Relaxed structures: CdAl2O4

In CdAl2O4, every Cd atom was replaced by Cu, Zn or Hg. Each began in the structure of CdAl2O4, and the atoms and the lattice relaxed within its symmetry.

CdAl2O4 (P-42m), relaxed in PBEsol (VASP):
{"group": "P-42m", "cell": {"a": 4.238, "c": 5.119}, "sites": [["Al", "2f", 0, 0.5, 0.5], ["Cd", "1a", 0, 0, 0], ["O", "4n", 0.2501, 0.2501, 0.3119]]}

CdAl2O4 (P-42m), relaxed in MS-PBEl (VASP):
{"group": "P-42m", "cell": {"a": 4.265, "c": 5.183}, "sites": [["Al", "2f", 0, 0.5, 0.5], ["Cd", "1a", 0, 0, 0], ["O", "4n", 0.2492, 0.2492, 0.3151]]}

CdAl2O4 (P-42m), relaxed in B3PW91 (VASP):
{"group": "P-42m", "cell": {"a": 4.237, "c": 5.164}, "sites": [["Al", "2f", 0, 0.5, 0.5], ["Cd", "1a", 0, 0, 0], ["O", "4n", 0.2481, 0.2481, 0.3153]]}

CuAl2O4 (P-42m), spin-polarized, relaxed in MS-PBEl (VASP):
{"group": "P-42m", "cell": {"a": 4.273, "c": 4.582}, "sites": [["Al", "2f", 0, 0.5, 0.5], ["Cu", "1a", 0, 0, 0], ["O", "4n", 0.2436, 0.2436, 0.2934]]}

ZnAl2O4 (P-42m), relaxed in MS-PBEl (VASP):
{"group": "P-42m", "cell": {"a": 4.273, "c": 4.593}, "sites": [["Al", "2f", 0, 0.5, 0.5], ["O", "4n", 0.2444, 0.2444, 0.2928], ["Zn", "1a", 0, 0, 0]]}

HgAl2O4 (P-42m), relaxed in r2SCAN (VASP):
{"group": "P-42m", "cell": {"a": 4.249, "c": 5.244}, "sites": [["Al", "2f", 0, 0.5, 0.5], ["Hg", "1a", 0, 0, 0], ["O", "4n", 0.2509, 0.2509, 0.321]]}

HgAl2O4 (P-42m), relaxed in MS-PBEl (VASP):
{"group": "P-42m", "cell": {"a": 4.296, "c": 5.254}, "sites": [["Al", "2f", 0, 0.5, 0.5], ["Hg", "1a", 0, 0, 0], ["O", "4n", 0.251, 0.251, 0.3216]]}

HgAl2O4 (P-42m), relaxed in B3PW91 (VASP):
{"group": "P-42m", "cell": {"a": 4.259, "c": 5.251}, "sites": [["Al", "2f", 0, 0.5, 0.5], ["Hg", "1a", 0, 0, 0], ["O", "4n", 0.2493, 0.2493, 0.3212]]}

ZnAl2O4 (P-42m), held on the lattice of CdAl2O4, relaxed in PBEsol (VASP):
{"group": "P-42m", "cell": {"a": 4.238, "c": 5.119}, "sites": [["Al", "2f", 0, 0.5, 0.5], ["O", "4n", 0.2373, 0.2373, 0.3009], ["Zn", "1a", 0, 0, 0]]}

ZnAl2O4 (P-42m), held on the lattice of CdAl2O4, relaxed in MS-PBEl (VASP):
{"group": "P-42m", "cell": {"a": 4.265, "c": 5.183}, "sites": [["Al", "2f", 0, 0.5, 0.5], ["O", "4n", 0.2378, 0.2378, 0.3045], ["Zn", "1a", 0, 0, 0]]}
